Relaxed structures: AlP

In AlP, one P atom in 18 was replaced by C, O or As. All runs used one cell of 36 atoms, in which the atoms and the lattice relaxed.

C substituting for P in AlP (P63mc), 1 in 18, relaxed in PBE (VASP):
{"group": "R3m", "cell": {"a": 11.545, "c": 18.942}, "sites": [["Al", "3a", 0, 0, 0.2792], ["Al", "3a", 0, 0, 0.6111], ["Al", "3a", 0, 0, 0.9648], ["Al", "9b", 0.095, 0.19, 0.1054], ["Al", "9b", 0.1098, 0.5549, 0.1116], ["Al", "9b", 0.111, 0.2219, 0.7798], ["Al", "18c", 0.0019, 0.335, 0.945], ["C", "3a", 0, 0, 0.0707], ["P", "3a", 0, 0, 0.4042], ["P", "3a", 0, 0, 0.7364], ["P", "9b", 0.1079, 0.2159, 0.9062], ["P", "9b", 0.1098, 0.2196, 0.2331], ["P", "9b", 0.1101, 0.5551, 0.2368], ["P", "18c", 0.001, 0.3292, 0.0708]]}

O substituting for P in AlP (P63mc), 1 in 18, spin-polarized, relaxed in PBE (VASP):
{"group": "R3m", "cell": {"a": 11.559, "c": 18.903}, "sites": [["Al", "3a", 0, 0, 0.2795], ["Al", "3a", 0, 0, 0.6113], ["Al", "3a", 0, 0, 0.9619], ["Al", "9b", 0.1002, 0.2003, 0.1056], ["Al", "9b", 0.11, 0.22, 0.7809], ["Al", "9b", 0.1108, 0.5554, 0.1118], ["Al", "18c", 0.0006, 0.3324, 0.2778], ["O", "3a", 0, 0, 0.0692], ["P", "3a", 0, 0, 0.4038], ["P", "3a", 0, 0, 0.7369], ["P", "9b", 0.108, 0.2161, 0.9082], ["P", "9b", 0.1092, 0.2183, 0.2327], ["P", "9b", 0.1109, 0.5554, 0.2367], ["P", "18c", 0.0045, 0.337, 0.7372]]}

As substituting for P in AlP (P63mc), 1 in 18, relaxed in PBE (VASP):
{"group": "R3m", "cell": {"a": 11.689, "c": 19.168}, "sites": [["Al", "3a", 0, 0, 0.2748], ["Al", "3a", 0, 0, 0.6118], ["Al", "3a", 0, 0, 0.9455], ["Al", "9b", 0.1057, 0.5529, 0.1132], ["Al", "9b", 0.1106, 0.5553, 0.7782], ["Al", "9b", 0.1111, 0.2222, 0.7786], ["Al", "18c", 0.0003, 0.3334, 0.9454], ["As", "3a", 0, 0, 0.4032], ["P", "3a", 0, 0, 0.0704], ["P", "3a", 0, 0, 0.7369], ["P", "9b", 0.1099, 0.555, 0.9028], ["P", "9b", 0.1104, 0.5552, 0.2378], ["P", "9b", 0.1111, 0.2222, 0.9037], ["P", "18c", 0.0002, 0.3343, 0.4036]]}
